Relaxed structures: Sc3CuO

One point defect at a time was put into Sc3CuO: O vacancy; Cu vacancy. The perfect cell has 30 atoms. Its lattice was held, and the atoms relaxed.

Sc3CuO (Cmcm), relaxed in r2SCAN:
{"group": "Cmcm", "cell": {"a": 3.288, "b": 11.28, "c": 8.657}, "sites": [["Cu", "4c", 0, 0.2524, 0.75], ["O", "4a", 0, 0, 0], ["Sc", "4c", 0, 0.0577, 0.25], ["Sc", "8f", 0, 0.3714, 0.0599]]}

A neutral O vacancy in Sc3CuO (Cmcm), 30-atom cell, relaxed in r2SCAN:
{"group": "C2/m", "cell": {"a": 11.28, "b": 9.865, "c": 8.657, "beta": 90.0}, "sites": [["Cu", "4i", 0.2485, 0.5, 0.2471], ["Cu", "8j", 0.248, 0.1666, 0.252], ["O", "2c", 0, 0, 0.5], ["O", "4g", 0, 0.3349, 0], ["O", "4h", 0, 0.3341, 0.5], ["Sc", "4i", 0.0607, 0, 0.257], ["Sc", "4i", 0.1284, 0.5, 0.94], ["Sc", "4i", 0.1286, 0.5, 0.5595], ["Sc", "8j", 0.0575, 0.333, 0.2502], ["Sc", "8j", 0.1288, 0.1675, 0.5602], ["Sc", "8j", 0.1306, 0.1702, 0.9398]]}

A neutral O vacancy in Sc3CuO (Cmcm), 30-atom cell, relaxed in PBEsol:
{"group": "C2/m", "cell": {"a": 11.149, "b": 9.79, "c": 8.575, "beta": 90.0}, "sites": [["Cu", "4i", 0.249, 0.5, 0.2472], ["Cu", "8j", 0.2483, 0.1661, 0.2518], ["O", "2c", 0, 0, 0.5], ["O", "4g", 0, 0.3342, 0], ["O", "4h", 0, 0.3343, 0.5], ["Sc", "4i", 0.0594, 0, 0.256], ["Sc", "4i", 0.1284, 0.5, 0.9418], ["Sc", "4i", 0.129, 0.5, 0.5578], ["Sc", "8j", 0.0566, 0.3329, 0.2501], ["Sc", "8j", 0.129, 0.1674, 0.5583], ["Sc", "8j", 0.1314, 0.17, 0.9414]]}

A neutral Cu vacancy in Sc3CuO (Cmcm), 30-atom cell, relaxed in r2SCAN:
{"group": "Amm2", "cell": {"a": 8.657, "b": 9.865, "c": 11.28}, "sites": [["Cu", "2a", 0, 0, 0.0808], ["Cu", "4d", 0, 0.1651, 0.5844], ["Cu", "4e", 0.5, 0.1631, 0.0842], ["O", "4c", 0.2519, 0, 0.3347], ["O", "8f", 0.2511, 0.1688, 0.8331], ["Sc", "2a", 0, 0, 0.3932], ["Sc", "2b", 0.5, 0, 0.2717], ["Sc", "4c", 0.1872, 0, 0.7082], ["Sc", "4c", 0.3112, 0, 0.9598], ["Sc", "4d", 0, 0.1667, 0.8917], ["Sc", "4e", 0.5, 0.1688, 0.7725], ["Sc", "8f", 0.1896, 0.1658, 0.2048], ["Sc", "8f", 0.3131, 0.1671, 0.4617]]}

A neutral Cu vacancy in Sc3CuO (Cmcm), 30-atom cell, relaxed in PBEsol:
{"group": "Amm2", "cell": {"a": 8.575, "b": 9.79, "c": 11.149}, "sites": [["Cu", "2a", 0, 0, 0.0809], ["Cu", "4d", 0, 0.1664, 0.5841], ["Cu", "4e", 0.5, 0.1609, 0.0841], ["O", "4c", 0.2521, 0, 0.3352], ["O", "8f", 0.2507, 0.1685, 0.8329], ["Sc", "2a", 0, 0, 0.3933], ["Sc", "2b", 0.5, 0, 0.274], ["Sc", "4c", 0.1881, 0, 0.707], ["Sc", "4c", 0.3092, 0, 0.9594], ["Sc", "4d", 0, 0.1668, 0.8909], ["Sc", "4e", 0.5, 0.1679, 0.7717], ["Sc", "8f", 0.1916, 0.1655, 0.2049], ["Sc", "8f", 0.3124, 0.1673, 0.4627]]}
